Relaxed structures: TiMoN2

In TiMoN2, every Ti atom was replaced by Zr, Hf or W. Each began in the structure of TiMoN2, and the atoms and the lattice relaxed within its symmetry.

WMoN2 (P3m1), relaxed in PBE (Quantum ESPRESSO):
{"group": "P3m1", "cell": {"a": 2.946, "c": 6.323}, "sites": [["Mo", "1c", "2/3", "1/3", 0.0325], ["N", "1a", 0, 0, 0.8515], ["N", "1c", "2/3", "1/3", 0.3487], ["W", "1a", 0, 0, 0.5374]]}
